Relaxed structures: CuInSe2

One point defect at a time was put into CuInSe2: Cu vacancy; Cu-on-Se antisite; Cu-on-In antisite. The perfect cell has 32 atoms. Its lattice was held, and the atoms relaxed.

A neutral Cu vacancy in CuInSe2 (I-42d), 32-atom cell, relaxed in PBEsol (GPAW):
{"group": "I-4", "cell": {"a": 8.154, "c": 23.211}, "sites": [["Cu", "2b", 0, 0, 0.5], ["Cu", "2c", 0, 0.5, 0.25], ["Cu", "2d", 0, 0.5, 0.75], ["Cu", "8g", 0.2412, 0.2507, 0.1228], ["In", "4e", 0, 0, 0.2499], ["In", "4f", 0, 0.5, 0.0038], ["In", "8g", 0.2451, 0.7493, 0.123], ["Se", "8g", 0.0133, 0.2238, 0.059], ["Se", "8g", 0.0165, 0.7337, 0.8132], ["Se", "8g", 0.017, 0.7336, 0.313], ["Se", "8g", 0.0174, 0.2357, 0.5624]]}

A neutral Cu-on-Se antisite in CuInSe2 (I-42d), 32-atom cell, spin-polarized, relaxed in PBEsol (GPAW):
32
Lattice="5.7656 -5.7656 0 -5.7656 -5.7656 0 5.7656 0 -11.6053" pbc="T T T"
In 2.932 -8.654 -11.557
In 8.343 -8.748 -11.402
Se 4.516 -7.129 -10.166
Cu 0.791 -4.324 -10.155
Se 7.03 -4.324 -10.155
Se 4.516 -1.519 -10.144
In 2.577 -5.666 -8.908
In 8.698 -5.76 -8.753
Cu 5.643 -8.409 -8.566
Cu 5.769 -2.918 -8.632
Se 4.436 -9.961 -7.273
Se 4.251 -4.224 -7.333
Se 1.508 -7.472 -7.242
Se 7.301 -7.382 -7.233
In 5.762 -5.745 -5.862
Cu 2.99 -8.682 -5.809
In 0.118 -5.832 -5.786
Cu 2.965 -2.933 -5.792
Se 1.67 -10.104 -4.395
Se -1.587 -7.207 -4.352
Se 4.2 -7.207 -4.352
Se 1.67 -4.31 -4.309
In 0.118 -8.582 -2.918
Cu -2.8 -5.715 -2.912
Cu 2.99 -5.732 -2.895
In -0.004 -2.903 -2.842
Se 1.508 -6.942 -1.462
Se 1.536 -1.266 -1.471
Se 4.436 -4.453 -1.431
Se -1.514 -4.424 -1.371
Cu 0.004 -5.73 -0.072
Cu -0.123 -0.239 -0.138
